Relaxed structures: BaSn2Te3

The Sn and Ba atoms of BaSn2Te3 were arranged in different patterns on the sites that they share. All patterns used one cell of 12 atoms with 6 of these sites, and the atoms and the lattice relaxed.

BaSn2Te3 (P-3m1), P-3m1 order with 33% unlike pairs, relaxed in HSE06 (VASP):
{"group": "P-3m1", "cell": {"a": 4.649, "c": 11.523}, "sites": [["Ba", "1a", 0, 0, 0], ["Sn", "2d", "1/3", "2/3", 0.3452], ["Te", "1b", 0, 0, 0.5], ["Te", "2d", "1/3", "2/3", 0.8109]]}

BaSn2Te3 (P-3m1), P-3m1 order with 33% unlike pairs, relaxed in PBEsol (VASP):
{"group": "P-3m1", "cell": {"a": 4.588, "c": 11.428}, "sites": [["Ba", "1a", 0, 0, 0], ["Sn", "2d", "1/3", "2/3", 0.3452], ["Te", "1b", 0, 0, 0.5], ["Te", "2d", "1/3", "2/3", 0.8108]]}

BaSn2Te3 (P-3m1), P-3m1 order with 33% unlike pairs, relaxed in r2SCAN (VASP):
{"group": "P-3m1", "cell": {"a": 4.664, "c": 11.555}, "sites": [["Ba", "1a", 0, 0, 0], ["Sn", "2d", "1/3", "2/3", 0.3454], ["Te", "1b", 0, 0, 0.5], ["Te", "2d", "1/3", "2/3", 0.8108]]}

BaSn2Te3 (P-3m1), P3m1 order with 33% unlike pairs, relaxed in HSE06 (VASP):
{"group": "P-3m1", "cell": {"a": 4.647, "c": 23.048}, "sites": [["Ba", "2d", "1/3", "2/3", 0.6728], ["Sn", "1a", 0, 0, 0], ["Sn", "1b", 0, 0, 0.5], ["Sn", "2d", "1/3", "2/3", 0.1545], ["Te", "2c", 0, 0, 0.2326], ["Te", "2d", "1/3", "2/3", 0.4217], ["Te", "2d", "1/3", "2/3", 0.9227]]}

BaSn2Te3 (P-3m1), P3m1 order with 33% unlike pairs, relaxed in PBEsol (VASP):
{"group": "P-3m1", "cell": {"a": 4.586, "c": 22.861}, "sites": [["Ba", "2d", "1/3", "2/3", 0.6728], ["Sn", "1a", 0, 0, 0], ["Sn", "1b", 0, 0, 0.5], ["Sn", "2d", "1/3", "2/3", 0.1546], ["Te", "2c", 0, 0, 0.2325], ["Te", "2d", "1/3", "2/3", 0.4217], ["Te", "2d", "1/3", "2/3", 0.9229]]}

BaSn2Te3 (P-3m1), P3m1 order with 33% unlike pairs, relaxed in r2SCAN (VASP):
{"group": "P-3m1", "cell": {"a": 4.663, "c": 23.112}, "sites": [["Ba", "2d", "1/3", "2/3", 0.6728], ["Sn", "1a", 0, 0, 0], ["Sn", "1b", 0, 0, 0.5], ["Sn", "2d", "1/3", "2/3", 0.1545], ["Te", "2c", 0, 0, 0.2325], ["Te", "2d", "1/3", "2/3", 0.4217], ["Te", "2d", "1/3", "2/3", 0.9228]]}

BaSn2Te3 (P-3m1), P-3m1 order with 17% unlike pairs, relaxed in HSE06 (VASP):
{"group": "P-3m1", "cell": {"a": 4.648, "c": 22.956}, "sites": [["Ba", "2d", "1/3", "2/3", 0.406], ["Sn", "2c", 0, 0, 0.2326], ["Sn", "2d", "1/3", "2/3", 0.9226], ["Te", "1a", 0, 0, 0], ["Te", "1b", 0, 0, 0.5], ["Te", "2d", "1/3", "2/3", 0.155], ["Te", "2d", "1/3", "2/3", 0.6891]]}

BaSn2Te3 (P-3m1), P-3m1 order with 17% unlike pairs, relaxed in PBEsol (VASP):
{"group": "P-3m1", "cell": {"a": 4.591, "c": 22.743}, "sites": [["Ba", "2d", "1/3", "2/3", 0.4061], ["Sn", "2c", 0, 0, 0.2328], ["Sn", "2d", "1/3", "2/3", 0.9224], ["Te", "1a", 0, 0, 0], ["Te", "1b", 0, 0, 0.5], ["Te", "2d", "1/3", "2/3", 0.1548], ["Te", "2d", "1/3", "2/3", 0.6891]]}

BaSn2Te3 (P-3m1), P-3m1 order with 17% unlike pairs, relaxed in r2SCAN (VASP):
{"group": "P-3m1", "cell": {"a": 4.665, "c": 23.01}, "sites": [["Ba", "2d", "1/3", "2/3", 0.4059], ["Sn", "2c", 0, 0, 0.2325], ["Sn", "2d", "1/3", "2/3", 0.9225], ["Te", "1a", 0, 0, 0], ["Te", "1b", 0, 0, 0.5], ["Te", "2d", "1/3", "2/3", 0.1548], ["Te", "2d", "1/3", "2/3", 0.6892]]}

BaSn2Te3 (P-3m1), P3m1 order with 17% unlike pairs, relaxed in HSE06 (VASP):
{"group": "P-3m1", "cell": {"a": 4.652, "c": 22.972}, "sites": [["Ba", "2d", "1/3", "2/3", 0.406], ["Sn", "2c", 0, 0, 0.2326], ["Sn", "2d", "1/3", "2/3", 0.9226], ["Te", "1a", 0, 0, 0], ["Te", "1b", 0, 0, 0.5], ["Te", "2d", "1/3", "2/3", 0.155], ["Te", "2d", "1/3", "2/3", 0.6891]]}

BaSn2Te3 (P-3m1), P3m1 order with 17% unlike pairs, relaxed in PBEsol (VASP):
{"group": "P-3m1", "cell": {"a": 4.591, "c": 22.737}, "sites": [["Ba", "2d", "1/3", "2/3", 0.4061], ["Sn", "2c", 0, 0, 0.2327], ["Sn", "2d", "1/3", "2/3", 0.9225], ["Te", "1a", 0, 0, 0], ["Te", "1b", 0, 0, 0.5], ["Te", "2d", "1/3", "2/3", 0.1547], ["Te", "2d", "1/3", "2/3", 0.6892]]}

BaSn2Te3 (P-3m1), P3m1 order with 17% unlike pairs, relaxed in r2SCAN (VASP):
{"group": "P-3m1", "cell": {"a": 4.665, "c": 23.009}, "sites": [["Ba", "2d", "1/3", "2/3", 0.4059], ["Sn", "2c", 0, 0, 0.2325], ["Sn", "2d", "1/3", "2/3", 0.9225], ["Te", "1a", 0, 0, 0], ["Te", "1b", 0, 0, 0.5], ["Te", "2d", "1/3", "2/3", 0.1548], ["Te", "2d", "1/3", "2/3", 0.6892]]}
